Computed properties of Hf4Ir3Cu (I4/mmm)

The starting structure is a calculated one from the Alexandria database (agm006077450).

How was it computed?
r2SCAN: meta-GGA DFT (our DFT code), gave the structure
PBEsol: plane-wave DFT (our DFT code), relaxed for itself
MACE-MPA-0: machine-learned potential, relaxed for itself

Computing times, on virtual CPUs of a shared AMD EPYC server
Method | k-points | One run
r2SCAN (our DFT code) | 9×9×9 | 1.7 min on 1 CPU
r2SCAN (VASP) | 9×9×9 | not given
PBEsol (our DFT code) | 9×9×9 | 62 s on 1 CPU
r2SCAN-L (VASP) | 9×9×9 | not given
r2SCAN+SOC (our DFT code) | 9×9×9 | 87 s on 4 CPUs
HSE06 (our DFT code) | 9×9×9 | 96 s on 16 CPUs
HISS (our DFT code) | 9×9×9 | 76 s on 16 CPUs
MACE-MPA-0 | n/a | under 1 s on 1 CPU
One run is the wall time to compute the 8-atom cell from scratch, at fixed geometry with those k-points, plus any analysis of its bands, orbitals and charges, which differs between methods.

The density of states is a broadened average over interpolated bands, and can be 20% or more from the value at the Fermi level itself. The k-mesh alone can make changes of about 3% in the density of states, so its trend here is hardly resolved.

Where are the atoms?
The crystal is tetragonal (I4/mmm). Its primitive cell in JSON:
{"lattice_angstrom": [[-4.6415, 0.0, 0.0], [0.0, 4.6415, 0.0], [2.3207, -2.3207, -6.471]], "species": ["Cu", "Hf", "Hf", "Hf", "Hf", "Ir", "Ir", "Ir"], "fractional": [[0.5, 0.5, 0.0], [0.8763, 0.3763, 0.7525], [0.1237, 0.6237, 0.2475], [0.3763, 0.8763, 0.7525], [0.6237, 0.1237, 0.2475], [0.0, 0.0, 0.0], [0.7319, 0.7319, 0.4637], [0.2681, 0.2681, 0.5363]]}

What is known of its stability?
At 0 K, PBEsol finds no imaginary vibration at the zone centre, though MACE-MPA-0 finds a vibration that is very soft or unstable.

What does the calculation predict?
Property | Method and value
Formation energy (eV/atom) | r2SCAN gives −0.807, PBEsol gives −0.721, MACE-MPA-0 gives −0.755
Bulk modulus (GPa) | PBEsol gives 183, MACE-MPA-0 gives 161
Density of states within 0.4 eV of E_F (states/eV per atom) | r2SCAN gives 0.55, PBEsol gives 0.60
Shear modulus (GPa) | PBEsol gives 44, MACE-MPA-0 gives 41

The hybrid HISS in our DFT code disagrees on the density of states within 0.4 eV of E_F, giving 0.37 states/eV per atom.